Relaxed structures: VCo2Sn

Films of VCo2Sn with (110) faces were cut to different thicknesses. Each has the bulk's composition, and bare surfaces. The in-plane lattice was held at the bulk's, and all atoms relaxed.

The (110) surface of VCo2Sn (Fm-3m), 4.2 Å film, spin-polarized, relaxed in PBEsol:
8
Lattice="4.1978 0 0 0 5.9366 0 0 0 15.099" pbc="T T F"
Sn 2.099 2.968 6.122
Co 0 1.372 6.717
Co 0 4.565 6.717
V 2.099 0 6.821
V 0 2.968 8.278
Co 2.099 1.597 8.382
Co 2.099 4.34 8.382
Sn 0 0 8.977

The (110) surface of VCo2Sn (Fm-3m), 8.4 Å film, spin-polarized, relaxed in PBEsol:
16
Lattice="4.1978 0 0 0 5.9366 0 0 0 19.2969" pbc="T T F"
Sn 2.099 2.968 6.152
V 2.099 0 6.629
Co 0 1.44 6.712
Co 0 4.496 6.712
Co 2.099 1.51 8.42
V 0 2.968 8.419
Co 2.099 4.427 8.42
Sn 0 0 8.783
Sn 2.099 2.968 10.514
V 2.099 0 10.878
Co 0 1.458 10.877
Co 0 4.478 10.877
Co 2.099 1.528 12.585
Co 2.099 4.409 12.585
V 0 2.968 12.668
Sn 0 0 13.145
